Relaxed structures: CoVO4

Biaxial strain was applied to CoVO4 in the (010) plane. Positive strain is tensile. Indices refer to the conventional cell of the ordered crystal (Cmmm). On the tetragonal axes of the simpler crystal in which V and Co aren't told apart, (010) is of the type {110}. The atoms and the rest of the lattice relaxed, so that the only stress is the imposed one.

CoVO4 (Cmmm), -1% biaxial strain in the (010) plane, relaxed in PBEsol (VASP):
{"group": "Cmmm", "cell": {"a": 6.099, "b": 6.263, "c": 2.777}, "sites": [["Co", "2c", 0, 0.5, 0.5], ["O", "4g", 0.1957, 0.5, 0], ["O", "4j", 0, 0.2013, 0.5], ["V", "2a", 0, 0, 0]]}

CoVO4 (Cmmm), -0.5% biaxial strain in the (010) plane, relaxed in PBEsol (VASP):
{"group": "Cmmm", "cell": {"a": 6.13, "b": 6.25, "c": 2.791}, "sites": [["Co", "2c", 0, 0.5, 0.5], ["O", "4g", 0.1956, 0.5, 0], ["O", "4j", 0, 0.2009, 0.5], ["V", "2a", 0, 0, 0]]}

CoVO4 (Cmmm), +0.5% biaxial strain in the (010) plane, relaxed in PBEsol (VASP):
{"group": "Cmmm", "cell": {"a": 6.191, "b": 6.223, "c": 2.819}, "sites": [["Co", "2c", 0, 0.5, 0.5], ["O", "4g", 0.1955, 0.5, 0], ["O", "4j", 0, 0.2001, 0.5], ["V", "2a", 0, 0, 0]]}

CoVO4 (Cmmm), +1% biaxial strain in the (010) plane, relaxed in PBEsol (VASP):
{"group": "Cmmm", "cell": {"a": 6.21, "b": 6.222, "c": 2.833}, "sites": [["Co", "2c", 0, 0.5, 0.5], ["O", "4h", 0.1997, 0, 0.5], ["O", "4i", 0, 0.3046, 0], ["V", "2a", 0, 0, 0]]}

CoVO4 (Cmmm), +1% biaxial strain in the (010) plane, other dimensions held, relaxed in PBEsol (VASP):
{"group": "Cmmm", "cell": {"a": 6.222, "b": 6.237, "c": 2.833}, "sites": [["Co", "2c", 0, 0.5, 0.5], ["O", "4g", 0.1953, 0.5, 0], ["O", "4j", 0, 0.1996, 0.5], ["V", "2a", 0, 0, 0]]}
